Relaxed structures: HfNb5N6

A uniaxial stress strained HfNb5N6 along [100]. Positive strain is tensile. Indices refer to the conventional cell of the ordered crystal (C2/m). On the cubic axes of the simpler crystal in which Nb and Hf aren't told apart, [100] is of the type <552>. The atoms and the rest of the lattice relaxed, so that the only stress is the imposed one.

HfNb5N6 (C2/m), -1.5% uniaxial strain along [100], relaxed in PBE:
{"group": "C2/m", "cell": {"a": 15.991, "b": 3.132, "c": 5.539, "beta": 108.66}, "sites": [["Hf", "2a", 0, 0, 0], ["N", "4i", 0.0813, 0, 0.3972], ["N", "4i", 0.0867, 0.5, 0.9236], ["N", "4i", 0.2437, 0, 0.2238], ["Nb", "2d", 0, 0.5, 0.5], ["Nb", "4i", 0.1625, 0, 0.7986], ["Nb", "4i", 0.1734, 0.5, 0.3581]]}

HfNb5N6 (C2/m), -0.75% uniaxial strain along [100], relaxed in PBE:
{"group": "C2/m", "cell": {"a": 16.112, "b": 3.123, "c": 5.526, "beta": 108.62}, "sites": [["Hf", "2a", 0, 0, 0], ["N", "4i", 0.0811, 0, 0.3976], ["N", "4i", 0.0867, 0.5, 0.923], ["N", "4i", 0.2433, 0, 0.2243], ["Nb", "2d", 0, 0.5, 0.5], ["Nb", "4i", 0.1629, 0, 0.7989], ["Nb", "4i", 0.1729, 0.5, 0.3586]]}

HfNb5N6 (C2/m), +0.75% uniaxial strain along [100], relaxed in PBE:
{"group": "C2/m", "cell": {"a": 16.355, "b": 3.107, "c": 5.498, "beta": 108.6}, "sites": [["Hf", "2a", 0, 0, 0], ["N", "4i", 0.0805, 0, 0.3988], ["N", "4i", 0.0866, 0.5, 0.9222], ["N", "4i", 0.2427, 0, 0.2263], ["Nb", "2d", 0, 0.5, 0.5], ["Nb", "4i", 0.1637, 0, 0.7998], ["Nb", "4i", 0.1716, 0.5, 0.3591]]}

HfNb5N6 (C2/m), +1.5% uniaxial strain along [100], relaxed in PBE:
{"group": "C2/m", "cell": {"a": 16.477, "b": 3.099, "c": 5.485, "beta": 108.64}, "sites": [["Hf", "2a", 0, 0, 0], ["N", "4i", 0.0802, 0, 0.3996], ["N", "4i", 0.0865, 0.5, 0.922], ["N", "4i", 0.2426, 0, 0.2276], ["Nb", "2d", 0, 0.5, 0.5], ["Nb", "4i", 0.1641, 0, 0.8006], ["Nb", "4i", 0.1708, 0.5, 0.3593]]}

HfNb5N6 (C2/m), +1.5% uniaxial strain along [100], other dimensions held, relaxed in PBE:
{"group": "C2/m", "cell": {"a": 16.479, "b": 3.115, "c": 5.52, "beta": 108.85}, "sites": [["Hf", "2a", 0, 0, 0], ["N", "4i", 0.0804, 0, 0.3991], ["N", "4i", 0.0864, 0.5, 0.9218], ["N", "4i", 0.2427, 0, 0.2274], ["Nb", "2d", 0, 0.5, 0.5], ["Nb", "4i", 0.1638, 0, 0.7998], ["Nb", "4i", 0.1713, 0.5, 0.3592]]}
